Magnetic moments of SrSmCoO4 (Cmcm)

The starting structure is Materials Project mp-1217772.

Method
VASP relaxed the atoms and the lattice in PBE+U, with PBE PAW potentials (O, Co, Sr_sv, Sm_3), a 520 eV cutoff, Gaussian smearing of 0.05 eV, U = 3.32 eV on Co d and 5×5×4 k-points along the computed cell's own vectors. r2SCAN was run once at that geometry, with no U, from the same starting spins. The spins are collinear and spin–orbit coupling is left out, so no moment has an orbital part. An atom's moment is the part within a sphere round it, so the atoms' moments needn't add up to the cell's.

Computing times, on virtual CPUs of a shared Intel Xeon server
Method | k-points | Work | Runs | Total CPU time
PBE+U (VASP) | 5×5×4 | 1 cell of 14 atoms, relaxed | 19 | 9.6 h
r2SCAN (VASP) | 5×5×4 | 1 cell of 14 atoms, fixed geometry | 1 | 32 min
A total includes any relaxation, mostly from another method's geometry, and further runs for band edges, spin states, other properties or references, whose cells and meshes can differ.

The 4f electrons of Sm are frozen in the core, as in Sm³⁺, so no computed moment includes theirs. By Hund's rules the free ion has 0.71 μB, from spin and orbit together, and a crystal's field can lower that. The PBE+U formation energy is against the pure elements, each relaxed by the same method but with no U on Co. It includes the fitted corrections of Wang et al. (2021) that the Materials Project uses: −0.687 eV for each O and −1.638 eV for each Co. In a test on known compounds, such values lay typically 0.05 eV per atom from measured enthalpies, and over 0.18 in one case of ten. It doesn't show whether the crystal is stable against other compounds.

Structure
The crystal is orthorhombic, Cmcm (No. 63), with a = 5.337 Å, b = 12.172 Å, c = 5.357 Å. These and the sites are of the conventional cell, and the computed one has 14 atoms.

Element | Site | Position | Spin moment in PBE+U, without the 4f electrons of Sm (μB) | Spin moment in r2SCAN, without the 4f electrons of Sm (μB)
O | 8d | 1/4, 1/4, 0 | 0.00 | 0.00
O | 4c | 0, 0.5768, 1/4 | 0.00 | 0.00
O | 4c | 0, 0.0939, 3/4 | 0.00 | 0.00
Co | 4c | 0, 0.7491, 1/4 | 0.00 | 0.00
Sr | 4c | 0, 0.1041, 1/4 | 0.00 | 0.00
Sm | 4c | 0, 0.3832, 1/4 | 0.00 | 0.00

Results
Net spin moment of the 14-atom cell, without the 4f electrons of Sm: PBE+U gives 0.00 μB, r2SCAN gives 0.00 μB
Formation energy: PBE+U gives −2.724 eV/atom
Volume: PBE+U gives 12.43 Å³ per atom

In PBE+U the state given has no atom with a moment of 0.1 μB or more, and a gap at the computed k-points. Its spins started with sizes of 0.6 μB on Co. The crystal was first relaxed from a start with parallel spins, and two other patterns of signs were then tried at that geometry. Both ended with much the same moments as the first. An order that wasn't tried may lie lower. The same was done from high starting moments on Co, which ended 2 meV per atom higher, with up to 2.9 μB on Co. The relaxation kept the symmetry of the atoms and their starting spins. Any distortions of under 0.02 Å were then averaged out.